Computed properties of K2Ag2SeTe (P4mm)

The starting structure is that of KAgSe (P4/nmm), with half of the Se replaced by Te in one ordered arrangement.

How was it computed?
PBEsol: plane-wave DFT (GPAW), gave the structure
HSE06: hybrid DFT (PySCF), at the PBEsol geometry
PET-OMat-S: machine-learned potential, relaxed for itself

Computing times, on virtual CPUs of a shared server
Method | k-points | One run
PBEsol (GPAW) | 6×6×3 | 51 s on 2 CPUs
mBJ (VASP) | 6×6×3 | not given
HSE06 (PySCF) | 3×3×2 | not given
PET-OMat-S | n/a | under 1 s on 1 CPU
One run is the wall time to compute the 6-atom cell from scratch, at fixed geometry with those k-points, plus any analysis of its bands, orbitals and charges, which differs between methods.

Spin-orbit coupling is left out of the properties listed below, though the crystal holds Te.

Where are the atoms?
The crystal is tetragonal (P4mm). Its primitive cell in JSON:
{"lattice_angstrom": [[-4.5745, 0.0, 0.0], [0.0, -4.5745, 0.0], [0.0, 0.0, 7.7505]], "species": ["K", "K", "Se", "Ag", "Ag", "Te"], "fractional": [[0.0, 0.0, 0.3454], [0.5, 0.5, 0.6731], [0.0, 0.0, 0.7848], [0.0, 0.5, 0.993], [0.5, 0.0, 0.993], [0.5, 0.5, 0.2108]]}

What is known of its stability?
At 0 K, PBEsol finds no imaginary vibration at the zone centre.

What does the calculation predict?
Property | Method and value
Band gap (eV) | PBEsol gives 0.51, HSE06 gives 1.25
Formation energy (eV/atom) | PBEsol gives −0.610, PET-OMat-S gives −0.645
Volume per atom (Å³) | PBEsol gives 27.03, PET-OMat-S gives 29.08
Bulk modulus (GPa) | PBEsol gives 29, PET-OMat-S gives 24
Harmonic-mean electron mass (m_e) | PBEsol gives 0.119

In PBEsol the gap is direct; the valence edge is mainly Ag d, Te p and Se p. mBJ in the program VASP disagrees on the band gap, giving 1.96 eV.